Relaxed structures: GaB3N2As2

In GaB3N2As2, every Ga atom was replaced by Al or In. Each began in the structure of GaB3N2As2, and the atoms and the lattice relaxed within its symmetry.

GaB3N2As2 (P3m1), unstable to distortion according to a learned potential, relaxed in r2SCAN+rVV10 (VASP):
{"group": "P3m1", "cell": {"a": 3.13, "c": 12.637}, "sites": [["As", "1b", "1/3", "2/3", 0.026], ["As", "1c", "2/3", "1/3", 0.2619], ["B", "1a", 0, 0, 0.5132], ["B", "1a", 0, 0, 0.9842], ["B", "1b", "1/3", "2/3", 0.2043], ["Ga", "1b", "1/3", "2/3", 0.7414], ["N", "1b", "1/3", "2/3", 0.5175], ["N", "1c", "2/3", "1/3", 0.7515]]}

GaB3N2As2 (P3m1), unstable to distortion according to a learned potential, relaxed in rev-vdW-DF2 (VASP):
{"group": "P3m1", "cell": {"a": 3.141, "c": 12.462}, "sites": [["As", "1b", "1/3", "2/3", 0.0269], ["As", "1c", "2/3", "1/3", 0.2666], ["B", "1a", 0, 0, 0.5109], ["B", "1a", 0, 0, 0.9816], ["B", "1b", "1/3", "2/3", 0.2048], ["Ga", "1b", "1/3", "2/3", 0.7393], ["N", "1b", "1/3", "2/3", 0.5167], ["N", "1c", "2/3", "1/3", 0.7532]]}

AlB3N2As2 (P3m1), unstable to distortion according to a learned potential, relaxed in r2SCAN+rVV10 (VASP):
{"group": "P3m1", "cell": {"a": 3.1, "c": 11.511}, "sites": [["Al", "1b", "1/3", "2/3", 0.7264], ["As", "1b", "1/3", "2/3", 0.0197], ["As", "1c", "2/3", "1/3", 0.2764], ["B", "1a", 0, 0, 0.5196], ["B", "1a", 0, 0, 0.9655], ["B", "1b", "1/3", "2/3", 0.2048], ["N", "1b", "1/3", "2/3", 0.5358], ["N", "1c", "2/3", "1/3", 0.7519]]}

AlB3N2As2 (P3m1), unstable to distortion according to a learned potential, relaxed in rev-vdW-DF2 (VASP):
{"group": "P3m1", "cell": {"a": 3.099, "c": 11.214}, "sites": [["Al", "1b", "1/3", "2/3", 0.7253], ["As", "1b", "1/3", "2/3", 0.018], ["As", "1c", "2/3", "1/3", 0.285], ["B", "1a", 0, 0, 0.5144], ["B", "1a", 0, 0, 0.9551], ["B", "1b", "1/3", "2/3", 0.2037], ["N", "1b", "1/3", "2/3", 0.5382], ["N", "1c", "2/3", "1/3", 0.7603]]}

InB3N2As2 (P3m1), unstable to distortion according to a learned potential, relaxed in r2SCAN+rVV10 (VASP):
{"group": "P3m1", "cell": {"a": 3.192, "c": 11.507}, "sites": [["As", "1b", "1/3", "2/3", 0.0239], ["As", "1c", "2/3", "1/3", 0.2747], ["B", "1a", 0, 0, 0.4896], ["B", "1a", 0, 0, 0.9692], ["B", "1b", "1/3", "2/3", 0.2057], ["In", "1b", "1/3", "2/3", 0.7193], ["N", "1b", "1/3", "2/3", 0.5163], ["N", "1c", "2/3", "1/3", 0.8013]]}

InB3N2As2 (P3m1), unstable to distortion according to a learned potential, relaxed in rev-vdW-DF2 (VASP):
{"group": "P3m1", "cell": {"a": 3.182, "c": 11.479}, "sites": [["As", "1b", "1/3", "2/3", 0.0241], ["As", "1c", "2/3", "1/3", 0.2792], ["B", "1a", 0, 0, 0.4875], ["B", "1a", 0, 0, 0.9626], ["B", "1b", "1/3", "2/3", 0.2044], ["In", "1b", "1/3", "2/3", 0.7184], ["N", "1b", "1/3", "2/3", 0.5164], ["N", "1c", "2/3", "1/3", 0.8074]]}

InB3N2As2 (P3m1), held on the lattice of GaB3N2As2, relaxed in r2SCAN+rVV10 (VASP):
{"group": "P3m1", "cell": {"a": 3.13, "c": 12.615}, "sites": [["As", "1b", "1/3", "2/3", 0.019], ["As", "1c", "2/3", "1/3", 0.2568], ["B", "1a", 0, 0, 0.5135], ["B", "1a", 0, 0, 0.9673], ["B", "1b", "1/3", "2/3", 0.187], ["In", "1b", "1/3", "2/3", 0.7279], ["N", "1b", "1/3", "2/3", 0.5233], ["N", "1c", "2/3", "1/3", 0.8052]]}

InB3N2As2 (P3m1), held on the lattice of GaB3N2As2, relaxed in rev-vdW-DF2 (VASP):
{"group": "P3m1", "cell": {"a": 3.141, "c": 12.474}, "sites": [["As", "1b", "1/3", "2/3", 0.0198], ["As", "1c", "2/3", "1/3", 0.2618], ["B", "1a", 0, 0, 0.5081], ["B", "1a", 0, 0, 0.9636], ["B", "1b", "1/3", "2/3", 0.1893], ["In", "1b", "1/3", "2/3", 0.7271], ["N", "1b", "1/3", "2/3", 0.5208], ["N", "1c", "2/3", "1/3", 0.8095]]}
